Computed properties of ZrMoTi2C4 (I-4m2)

ZrMoTi2C4 was built from ZrWTi2C4 (I-4m2; itself made from TiNbN2 by substitution) by replacing W by Mo.

Method
PBEsol: plane-wave DFT (our DFT code), gave the structure
SevenNet-0: machine-learned potential, relaxed for itself
PBE: plane-wave DFT (VASP), relaxed for itself

Computing times, on virtual CPUs of a shared Intel Xeon (Granite Rapids) server
Method | k-points | One run
PBEsol (our DFT code) | 12×12×12 | 1.8 min on 1 CPU
PBE (VASP) | 12×12×12 | not given
SevenNet-0 | n/a | under 1 s on 1 CPU
One run is the wall time to compute the 8-atom cell from scratch, at fixed geometry with those k-points, plus any analysis of its bands, orbitals and charges, which differs between methods.

The density of states is a broadened average over interpolated bands, and can be 20% or more from the value at the Fermi level itself. The formation energy's elemental references include diamond-cubic C.

Structure
The crystal is tetragonal (I-4m2). Its primitive cell in extended XYZ format, in Å:
8
Lattice="-2.1982 2.1982 4.3901 2.1982 -2.1982 4.3901 2.1982 2.1982 -4.3901" pbc="T T T"
C 0 0 6.637
C 0 2.198 4.363
C 0 2.198 0.027
C 0 0 2.144
Ti 0 0 0
Ti 0 2.198 2.195
Zr 0 0 4.39
Mo 2.198 0 2.195

Properties
Property | Method and value
Formation energy (eV/atom) | PBEsol gives −0.681, SevenNet-0 gives −0.655, PBE gives −0.651
Volume per atom (Å³) | PBEsol gives 10.61, SevenNet-0 gives 10.95, PBE gives 10.90
Bulk modulus (GPa) | PBEsol gives 281, SevenNet-0 gives 239
Density of states at E_F (states/eV per atom) | PBEsol gives 0.33, PBE gives 0.34
Shear modulus (GPa) | PBEsol gives 197, SevenNet-0 gives 121
Debye temperature from elasticity (K) | PBEsol gives 827, SevenNet-0 gives 657
Highest phonon at Γ (cm⁻¹) | PBEsol gives 690, SevenNet-0 gives 596

It has no band gap in PBEsol.

Stability
At 0 K, SevenNet-0 finds no imaginary vibration in a supercell of 64 atoms.